Relaxed structures: Mg2Ni

The crystal structure of Mg2Ni at 20 GPa was changed from P6222 to P1 or Ibam. The composition was held, and the atoms and the lattice relaxed at 20 GPa within each structure's symmetry.

Mg2Ni (P6222), at 20 GPa, relaxed in PBEsol (SIESTA):
{"group": "P6_222", "cell": {"a": 4.829, "c": 12.29}, "sites": [["Mg", "6f", 0, 0.5, 0.5546], ["Mg", "6i", 0.1669, 0.3338, 0], ["Ni", "3b", 0, 0, "1/6"], ["Ni", "3d", 0, 0.5, "1/6"]]}

Mg2Ni (C2/m), at 20 GPa, relaxed in PBE (VASP):
{"group": "C2/m", "cell": {"a": 6.958, "b": 4.019, "c": 4.006, "beta": 125.1}, "sites": [["Mg", "4i", 0.2496, 0.5, 0.7496], ["Ni", "2c", 0, 0, 0.5]]}

Mg2Ni (C2/m), at 20 GPa, relaxed in PBEsol (SIESTA):
{"group": "C2/m", "cell": {"a": 6.893, "b": 3.992, "c": 3.965, "beta": 125.08}, "sites": [["Mg", "4i", 0.2492, 0.5, 0.7492], ["Ni", "2c", 0, 0, 0.5]]}

Mg2Ni (I4/mcm), at 20 GPa, relaxed in PBE (VASP):
{"group": "I4/mcm", "cell": {"a": 5.822, "c": 4.966}, "sites": [["Mg", "8h", 0.1682, 0.3318, 0.5], ["Ni", "4a", 0, 0, 0.25]]}

Mg2Ni (I4/mcm), at 20 GPa, relaxed in PBEsol (SIESTA):
{"group": "I4/mcm", "cell": {"a": 5.792, "c": 4.928}, "sites": [["Mg", "8h", 0.1687, 0.3313, 0.5], ["Ni", "4a", 0, 0, 0.25]]}
